Tetragonal FePtNi2 from first principles

The starting structure is a calculated one from the Alexandria database (agm002335935).

We optimised the atoms and lattice with plane-wave PBEsol in VASP, keeping the symmetry. We then ran v2-sregTM (VASP) on the result. For comparison we relaxed it with the machine-learned potential PET-OMat-S.

Computing times, on virtual CPUs of a shared Intel Xeon server
Method | k-points | One run
PBEsol (VASP) | 11×11×11 | not given
v2-sregTM (VASP) | 11×11×11 | not given
rSCAN (GPAW) | 11×11×11 | 16 min on 8 CPUs
RPA@PBEsol (VASP) | n/a | not given
PET-OMat-S | n/a | under 1 s on 1 CPU
PBEsol+DMFT (w2dynamics) | 18×18×18 | not given
One run is the wall time to compute the 4-atom cell from scratch, at fixed geometry with those k-points, plus any analysis of its bands, orbitals and charges, which differs between methods. The RPA's time for a cell covers about twenty starts of its program, on the primitive cell and several k-meshes, which count as one run. DMFT's k-points and times are for primitive cells, which can have fewer atoms, and one run covers its bands and all the iterations of its loop.

The anisotropy is the energy with the spins across an axis, as a mean over such directions, less that with them along it. Here that axis is the crystal's main axis of symmetry. It is the spin-orbit part alone, with no dipolar or shape energy, for a perfectly ordered crystal at 0 K, from the magnetic force theorem on a finer k-mesh than the one listed (in the first method, 18×18×18). In tests on 17 metals, PBEsol gave the measured sign for 16, but came within a factor of two for only 10. v2-sregTM is a simplified and regularised form of Tao and Mo's meta-GGA. Bulk FePtNi2 was computed with parallel spins. At its relaxed geometry under PBEsol, the lower of two antiparallel starts ends about 30 meV per magnetic atom higher, and no other order was tried.

The crystal is tetragonal (P4/mmm). Its primitive cell in extended XYZ format, in Å:
4
Lattice="3.6355 0 0 0 3.6355 0 0 0 3.6152" pbc="T T T"
Fe 0 0 0
Ni 0 1.818 1.808
Ni 1.818 0 1.808
Pt 1.818 1.818 0

Property | Method and value
Formation energy (eV/atom) | PBEsol gives −0.153, PET-OMat-S gives −0.174
Spin moment per atom (μB) | PBEsol gives 1.16, v2-sregTM gives 1.24
Volume per atom (Å³) | PBEsol gives 11.95, PET-OMat-S gives 12.41
Magnetocrystalline anisotropy (positive for an easy axis), in meV/atom | PBEsol gives −0.129

It has no band gap in PBEsol, and the states at the Fermi level are mainly Ni d and Fe d. LDA in the program GPAW disagrees on the magnetocrystalline anisotropy (positive for an easy axis), giving −0.231 meV/atom. Dynamical mean-field theory (PBEsol+DMFT in w2dynamics; U = 6.6 eV and J = 0.82 eV on Fe d; U = 8.5 eV and J = 0.93 eV on Ni d) describes the paramagnet at 600 K. Such results depend on U and J. The paramagnet is a bad metal, in which d electrons of Fe scatter too strongly to form quasiparticles, so it has no mass enhancement. It has unscreened d moments of up to 2.6 μB.

At 0 K, PBEsol finds no imaginary vibration at the zone centre. The RPA's numerical error is about 5 meV per atom in a crystal with a clear gap and 15 in one without (40 in a magnetic metal), or at times three times that, so it doesn't resolve smaller differences. Its formation energies count from magnetic elements whose own energies can be 0.1 to 0.2 eV per atom off. In RPA@PBEsol (VASP), at the PBEsol geometry and so with some strain energy, this crystal's formation energy from the elements is −0.218 eV/atom.